Relaxed structures: GeSi2O6

Biaxial strain was applied to GeSi2O6 in the (010) plane. Positive strain is tensile. Indices refer to the conventional cell of the ordered crystal (C222). On the hexagonal axes of the simpler crystal in which Si and Ge aren't told apart, (010) is of the type {10-10}. The atoms and the rest of the lattice relaxed, so that the only stress is the imposed one.

GeSi2O6 (C222), -1.6% biaxial strain in the (010) plane, relaxed in PBEsol (GPAW):
{"group": "C222", "cell": {"a": 5.089, "b": 9.266, "c": 5.604}, "sites": [["Ge", "2b", 0, 0.5, 0], ["O", "4h", 0, 0.2165, 0.5], ["O", "8l", 0.2135, 0.3946, 0.1703], ["Si", "4k", 0.25, 0.25, 0.3316]]}

GeSi2O6 (C222), -0.8% biaxial strain in the (010) plane, relaxed in PBEsol (GPAW):
{"group": "C222", "cell": {"a": 5.131, "b": 9.176, "c": 5.649}, "sites": [["Ge", "2b", 0, 0.5, 0], ["O", "4h", 0, 0.217, 0.5], ["O", "8l", 0.2122, 0.3954, 0.172], ["Si", "4k", 0.25, 0.25, 0.3337]]}

GeSi2O6 (C222), +0.8% biaxial strain in the (010) plane, relaxed in PBEsol (GPAW):
{"group": "C222", "cell": {"a": 5.213, "b": 8.991, "c": 5.741}, "sites": [["Ge", "2b", 0, 0.5, 0], ["O", "4h", 0, 0.218, 0.5], ["O", "8l", 0.2099, 0.397, 0.1751], ["Si", "4k", 0.25, 0.25, 0.3378]]}

GeSi2O6 (C222), +1.6% biaxial strain in the (010) plane, relaxed in PBEsol (GPAW):
{"group": "C222", "cell": {"a": 5.255, "b": 8.896, "c": 5.786}, "sites": [["Ge", "2b", 0, 0.5, 0], ["O", "4h", 0, 0.2185, 0.5], ["O", "8l", 0.2089, 0.3979, 0.1765], ["Si", "4k", 0.25, 0.25, 0.3397]]}

GeSi2O6 (C222), +1.6% biaxial strain in the (010) plane, other dimensions held, relaxed in PBEsol (GPAW):
{"group": "C222", "cell": {"a": 5.255, "b": 9.084, "c": 5.786}, "sites": [["Ge", "2b", 0, 0.5, 0], ["O", "4h", 0, 0.2187, 0.5], ["O", "8l", 0.2051, 0.3953, 0.1753], ["Si", "4k", 0.25, 0.25, 0.3383]]}
